Relaxed structures: LaAg5

In LaAg5, every Ag atom was replaced by Cd or Au. Each began in the structure of LaAg5, and the atoms and the lattice relaxed within its symmetry.

LaAg5 (P6/mmm), relaxed in vdW-DF3-opt1 (Quantum ESPRESSO):
{"group": "P6/mmm", "cell": {"a": 5.553, "c": 4.651}, "sites": [["Ag", "2c", "1/3", "2/3", 0], ["Ag", "3g", 0, 0.5, 0.5], ["La", "1a", 0, 0, 0]]}

LaAg5 (P6/mmm), relaxed in LDA (Quantum ESPRESSO):
{"group": "P6/mmm", "cell": {"a": 5.472, "c": 4.568}, "sites": [["Ag", "2c", "1/3", "2/3", 0], ["Ag", "3g", 0, 0.5, 0.5], ["La", "1a", 0, 0, 0]]}

LaAg5 (P6/mmm), relaxed in r2SCAN+D3(BJ) (VASP):
{"group": "P6/mmm", "cell": {"a": 5.562, "c": 4.652}, "sites": [["Ag", "2c", "1/3", "2/3", 0], ["Ag", "3g", 0, 0.5, 0.5], ["La", "1a", 0, 0, 0]]}

LaAg5 (P6/mmm), relaxed in optB88-vdW (SIESTA):
{"group": "P6/mmm", "cell": {"a": 5.64, "c": 4.716}, "sites": [["Ag", "2c", "1/3", "2/3", 0], ["Ag", "3g", 0, 0.5, 0.5], ["La", "1a", 0, 0, 0]]}

LaCd5 (P6/mmm), relaxed in PBEsol (our DFT code):
{"group": "P6/mmm", "cell": {"a": 5.854, "c": 4.725}, "sites": [["Cd", "2c", "1/3", "2/3", 0], ["Cd", "3g", 0, 0.5, 0.5], ["La", "1a", 0, 0, 0]]}

LaCd5 (P6/mmm), relaxed in vdW-DF3-opt1 (Quantum ESPRESSO):
{"group": "P6/mmm", "cell": {"a": 5.871, "c": 4.754}, "sites": [["Cd", "2c", "1/3", "2/3", 0], ["Cd", "3g", 0, 0.5, 0.5], ["La", "1a", 0, 0, 0]]}

LaCd5 (P6/mmm), relaxed in LDA (Quantum ESPRESSO):
{"group": "P6/mmm", "cell": {"a": 5.767, "c": 4.649}, "sites": [["Cd", "2c", "1/3", "2/3", 0], ["Cd", "3g", 0, 0.5, 0.5], ["La", "1a", 0, 0, 0]]}

LaCd5 (P6/mmm), relaxed in r2SCAN+D3(BJ) (VASP):
{"group": "P6/mmm", "cell": {"a": 5.887, "c": 4.738}, "sites": [["Cd", "2c", "1/3", "2/3", 0], ["Cd", "3g", 0, 0.5, 0.5], ["La", "1a", 0, 0, 0]]}

LaCd5 (P6/mmm), relaxed in HSE06 (our DFT code):
{"group": "P6/mmm", "cell": {"a": 5.953, "c": 4.804}, "sites": [["Cd", "2c", "1/3", "2/3", 0], ["Cd", "3g", 0, 0.5, 0.5], ["La", "1a", 0, 0, 0]]}

LaCd5 (P6/mmm), relaxed in optB88-vdW (SIESTA):
{"group": "P6/mmm", "cell": {"a": 5.944, "c": 4.822}, "sites": [["Cd", "2c", "1/3", "2/3", 0], ["Cd", "3g", 0, 0.5, 0.5], ["La", "1a", 0, 0, 0]]}

LaAu5 (P6/mmm), relaxed in vdW-DF3-opt1 (Quantum ESPRESSO):
{"group": "P6/mmm", "cell": {"a": 5.524, "c": 4.717}, "sites": [["Au", "2c", "1/3", "2/3", 0], ["Au", "3g", 0, 0.5, 0.5], ["La", "1a", 0, 0, 0]]}

LaAu5 (P6/mmm), relaxed in r2SCAN+D3(BJ) (VASP):
{"group": "P6/mmm", "cell": {"a": 5.527, "c": 4.709}, "sites": [["Au", "2c", "1/3", "2/3", 0], ["Au", "3g", 0, 0.5, 0.5], ["La", "1a", 0, 0, 0]]}

LaAu5 (P6/mmm), relaxed in optB88-vdW (SIESTA):
{"group": "P6/mmm", "cell": {"a": 5.616, "c": 4.793}, "sites": [["Au", "2c", "1/3", "2/3", 0], ["Au", "3g", 0, 0.5, 0.5], ["La", "1a", 0, 0, 0]]}

LaCd5 (P6/mmm), held on the lattice of LaAg5, relaxed in r2SCAN (our DFT code):
{"group": "P6/mmm", "cell": {"a": 5.61, "c": 4.673}, "sites": [["Cd", "2c", "1/3", "2/3", 0], ["Cd", "3g", 0, 0.5, 0.5], ["La", "1a", 0, 0, 0]]}

LaCd5 (P6/mmm), held on the lattice of LaAg5, relaxed in PBEsol (our DFT code):
{"group": "P6/mmm", "cell": {"a": 5.537, "c": 4.623}, "sites": [["Cd", "2c", "1/3", "2/3", 0], ["Cd", "3g", 0, 0.5, 0.5], ["La", "1a", 0, 0, 0]]}

LaCd5 (P6/mmm), held on the lattice of LaAg5, relaxed in vdW-DF3-opt1 (Quantum ESPRESSO):
{"group": "P6/mmm", "cell": {"a": 5.553, "c": 4.651}, "sites": [["Cd", "2c", "1/3", "2/3", 0], ["Cd", "3g", 0, 0.5, 0.5], ["La", "1a", 0, 0, 0]]}

LaCd5 (P6/mmm), held on the lattice of LaAg5, relaxed in LDA (Quantum ESPRESSO):
{"group": "P6/mmm", "cell": {"a": 5.472, "c": 4.567}, "sites": [["Cd", "2c", "1/3", "2/3", 0], ["Cd", "3g", 0, 0.5, 0.5], ["La", "1a", 0, 0, 0]]}

LaCd5 (P6/mmm), held on the lattice of LaAg5, relaxed in r2SCAN+D3(BJ) (VASP):
{"group": "P6/mmm", "cell": {"a": 5.561, "c": 4.653}, "sites": [["Cd", "2c", "1/3", "2/3", 0], ["Cd", "3g", 0, 0.5, 0.5], ["La", "1a", 0, 0, 0]]}

LaCd5 (P6/mmm), held on the lattice of LaAg5, relaxed in HSE06 (our DFT code):
{"group": "P6/mmm", "cell": {"a": 5.655, "c": 4.709}, "sites": [["Cd", "2c", "1/3", "2/3", 0], ["Cd", "3g", 0, 0.5, 0.5], ["La", "1a", 0, 0, 0]]}

LaCd5 (P6/mmm), held on the lattice of LaAg5, relaxed in optB88-vdW (SIESTA):
{"group": "P6/mmm", "cell": {"a": 5.64, "c": 4.716}, "sites": [["Cd", "2c", "1/3", "2/3", 0], ["Cd", "3g", 0, 0.5, 0.5], ["La", "1a", 0, 0, 0]]}
